Relaxed structures: LiH

One point defect at a time was put into strained LiH: H vacancy; Li vacancy; Li interstitial. The perfect cell has 54 atoms. Its lattice was held, and the atoms relaxed.

LiH (R-3m), under -2.4% of biaxial strain in the (111) plane, relaxed in PBEsol (GPAW):
{"group": "R-3m", "cell": {"a": 2.747, "c": 6.956}, "sites": [["H", "3b", 0, 0, 0.5], ["Li", "3a", 0, 0, 0]]}

A neutral H vacancy in LiH (R-3m), under -2.4% of biaxial strain in the (111) plane, 54-atom cell, spin-polarized, relaxed in PBEsol (GPAW):
{"group": "R-3m", "cell": {"a": 8.242, "c": 20.867}, "sites": [["H", "6c", 0, 0, 0.1669], ["H", "18g", 0, 0.3325, 0.5], ["H", "18h", 0.1109, 0.5555, 0.6111], ["H", "18h", 0.111, 0.222, 0.611], ["H", "18h", 0.111, 0.222, 0.2779], ["Li", "3a", 0, 0, 0], ["Li", "6c", 0, 0, 0.334], ["Li", "18f", 0, 0.3325, 0], ["Li", "18h", 0.1064, 0.5532, 0.1098], ["Li", "18h", 0.1099, 0.555, 0.7781], ["Li", "18h", 0.1111, 0.5556, 0.4444]]}

A neutral Li vacancy in LiH (R-3m), under -2.4% of biaxial strain in the (111) plane, 54-atom cell, relaxed in PBEsol (GPAW):
{"group": "R-3m", "cell": {"a": 8.242, "c": 20.867}, "sites": [["H", "3b", 0, 0, 0.5], ["H", "6c", 0, 0, 0.166], ["H", "18g", 0, 0.3317, 0.5], ["H", "18h", 0.0989, 0.5495, 0.6077], ["H", "18h", 0.1106, 0.5553, 0.9445], ["H", "18h", 0.1108, 0.2216, 0.6112], ["Li", "6c", 0, 0, 0.3329], ["Li", "18f", 0, 0.3264, 0], ["Li", "18h", 0.1094, 0.2188, 0.1088], ["Li", "18h", 0.1104, 0.5552, 0.111], ["Li", "18h", 0.111, 0.2221, 0.7782]]}

A neutral Li interstitial in LiH (R-3m), under -2.4% of biaxial strain in the (111) plane, 54-atom cell, relaxed in PBEsol (GPAW):
{"group": "R3m", "cell": {"a": 8.242, "c": 20.867}, "sites": [["H", "3a", 0, 0, 0.1667], ["H", "3a", 0, 0, 0.4995], ["H", "3a", 0, 0, 0.8384], ["H", "9b", 0.1091, 0.5545, 0.6117], ["H", "9b", 0.1092, 0.2184, 0.6108], ["H", "9b", 0.1096, 0.5548, 0.9438], ["H", "9b", 0.2203, 0.4405, 0.725], ["H", "9b", 0.2208, 0.1104, 0.7228], ["H", "9b", 0.2216, 0.4433, 0.0541], ["H", "18c", 0.0043, 0.3342, 0.1654], ["Li", "3a", 0, 0, 0.0214], ["Li", "3a", 0, 0, 0.3314], ["Li", "3a", 0, 0, 0.6677], ["Li", "3a", 0, 0, 0.9215], ["Li", "9b", 0.1058, 0.5529, 0.7801], ["Li", "9b", 0.1089, 0.2177, 0.4411], ["Li", "9b", 0.1093, 0.5546, 0.4445], ["Li", "9b", 0.1997, 0.3994, 0.5479], ["Li", "9b", 0.2208, 0.1104, 0.2216], ["Li", "9b", 0.2217, 0.1109, 0.5557], ["Li", "18c", 0.0002, 0.3321, 0.6668]]}
